Hexagonal RbAlGeO4 from first principles

The starting structure is that of KAlSiO4 (P6_3), with K replaced by Rb and Si replaced by Ge.

How was it computed?
Structure relaxed by PBE in the program VASP. Also run on that structure: the hybrid HSE06@PBE (GPAW) and rSCAN (GPAW). Relaxed separately: the machine-learned potential MACE-MPA-0.

Computing times, on virtual CPUs of a shared server
Method | k-points | One run
PBE (VASP) | 6×6×3 | not given
rSCAN (GPAW) | 6×6×3 | 9.5 min on 8 CPUs
HSE06@PBE (GPAW) | 3×3×2 | 2.2 min on 4 CPUs
MACE-MPA-0 | n/a | under 1 s on 1 CPU
One run is the wall time to compute the 14-atom cell from scratch, at fixed geometry with those k-points, plus any analysis of its bands, orbitals and charges, which differs between methods.

The HSE06@PBE k-mesh misses a band edge, which was reached by a step of 0.08 eV along the PBE bands.

What does the calculation predict?
Property | Method and value
Band gap (eV) | PBE gives 3.74, HSE06@PBE gives 5.52, rSCAN gives 4.34
Formation energy (eV/atom) | PBE gives −2.272, MACE-MPA-0 gives −2.423
Volume per atom (Å³) | PBE gives 16.64, MACE-MPA-0 gives 16.72
Mean static permittivity | PBE gives 6.7
Bulk modulus (GPa) | PBE gives 57, MACE-MPA-0 gives 58
Harmonic-mean electron mass (m_e) | PBE gives 0.445
Long-wavelength refractive index | PBE gives 1.63

In PBE the gap is indirect; the valence edge is mainly O p; the conduction edge is mainly O s and Ge s.

What is known of its stability?
At 0 K, PBE finds no imaginary vibration at the zone centre.

Where are the atoms?
{"space_group": "P63 (No. 173)", "abc_angstrom": [5.413, 5.413, 9.182], "angles": [90, 90, 120], "sites": [["O", "6c", 0.0003, 0.3851, 0.4916], ["O", "2b", 0.3333, 0.6667, 0.2419], ["Al", "2b", 0.3333, 0.6667, 0.0506], ["Ge", "2b", 0.3333, 0.6667, 0.4335], ["Rb", "2a", 0, 0, 0.2399]]}

Al has 4 O at 1.76 to 1.77 Å; Ge has 4 O at 1.76 Å.